Ni2SbO5 (I41/amd)

The starting structure is that of Fe2PO5 (I41/amd), with Fe replaced by Ni, and P replaced by Sb.

VASP relaxed the atoms and the lattice in PBE+U, with PBE PAW potentials (O, Ni_pv, Sb), a 520 eV cutoff, Gaussian smearing of 0.05 eV, U = 6.2 eV on Ni d and 4×4×4 k-points along the computed cell's own vectors. r2SCAN was run once at that geometry, with no U, from the same starting spins. The spins are collinear and spin–orbit coupling is left out, so no moment has an orbital part. An atom's moment is the part within a sphere round it, so the atoms' moments needn't add up to the cell's. In a test, such moments on V to Ni lay typically 0.2 to 0.4 μB from measured ordered moments. In a test, a search of spin orders like the one below ended with antiparallel spins for three in four known antiferromagnets, and with parallel ones for seven in eight ferromagnets.

Computing times, on virtual CPUs of a shared server
Method | k-points | Work | Runs | Total CPU time
PBE+U (VASP) | 4×4×4 | 1 cell of 16 atoms, relaxed | 10 | 2.5 h
r2SCAN (VASP) | 4×4×4 | 1 cell of 16 atoms, fixed geometry | 1 | 23 min
A total includes any relaxation, mostly from another method's geometry, and further runs for band edges, spin states, other properties or references, whose cells and meshes can differ.

In a metal, r2SCAN tends to overstate moments. The PBE+U formation energy is against the pure elements, each relaxed by the same method but with no U on Ni. It includes the fitted corrections of Wang et al. (2021) that the Materials Project uses: −0.687 eV for each O and −2.541 eV for each Ni. In a test on known compounds, such values lay typically 0.05 eV per atom from measured enthalpies, and over 0.18 in one case of ten. It doesn't show whether the crystal is stable against other compounds.

Net spin moment of the 16-atom cell: PBE+U gives 6.00 μB, r2SCAN gives 6.00 μB
Formation energy: PBE+U gives −1.256 eV/atom
Volume: PBE+U gives 13.28 Å³ per atom

In PBE+U the state given has antiparallel spins that don't cancel, and no gap or one of under 0.1 eV. Its spins started with sizes of 1 μB on Ni. The crystal was first relaxed from a start with parallel spins, and two other patterns of signs were then tried at that geometry. The first state is the one given. The nearest other had antiparallel spins that cancel, and lay 39 meV per atom of Ni above it. An order that wasn't tried may lie lower. The relaxation kept the symmetry of the atoms and their starting spins. Any distortions of under 0.02 Å were then averaged out.

The crystal is tetragonal, I41/amd (No. 141, origin choice 1), with a = 5.776 Å, c = 12.734 Å. These and the sites are of the conventional cell, and the computed one has 16 atoms.

Element | Site | Position | Spin moment in PBE+U (μB) | Spin moment in r2SCAN (μB)
O | 4b | 0, 0, 1/2 | −0.39 | −0.18
O | 16h | 0.2747, 0, 0.0805 | 0.00 | 0.06
Ni | 8d | 1/4, 0, 0.3750 | 1.69 | 1.43
Sb | 4a | 0, 0, 0 | 0.03 | 0.04